InAlSbBi (R3m)

The starting structure is that of InSb (F-43m), with half of the In replaced by Al and half of the Sb replaced by Bi in one ordered arrangement.

We optimised the atoms and lattice with plane-wave PBE in VASP, keeping the symmetry. For comparison we relaxed it with the machine-learned potential SevenNet-0.

Computing times, on virtual CPUs of a shared server
Method | k-points | One run
PBE (VASP) | 8×8×8 | 80 s on 1 CPU
SevenNet-0 | n/a | under 1 s on 1 CPU
One run is the wall time to compute the 4-atom cell from scratch, at fixed geometry with those k-points, plus any analysis of its bands, orbitals and charges, which differs between methods.

data_InAlSbBi
_symmetry_space_group_name_H-M 'R3m'
_symmetry_Int_Tables_number 160
_cell_length_a 4.624
_cell_length_b 4.624
_cell_length_c 22.609
_cell_angle_alpha 90
_cell_angle_beta 90
_cell_angle_gamma 120
loop_
_atom_site_label
_atom_site_fract_x
_atom_site_fract_y
_atom_site_fract_z
Al1 0 0 0.5015
In1 0 0 0.9986
Sb1 0 0 0.6208
Bi1 0 0 0.1291

At 0 K, PBE finds no imaginary vibration at the zone centre.

Property | PBE | SevenNet-0
Formation energy (eV/atom) | −0.040 | −0.031
Volume per atom (Å³) | 34.89 | 35.24
Bulk modulus (GPa) | 38 | 36
Highest TO phonon at Γ (cm⁻¹) | 291 | 254

It has no band gap in PBE.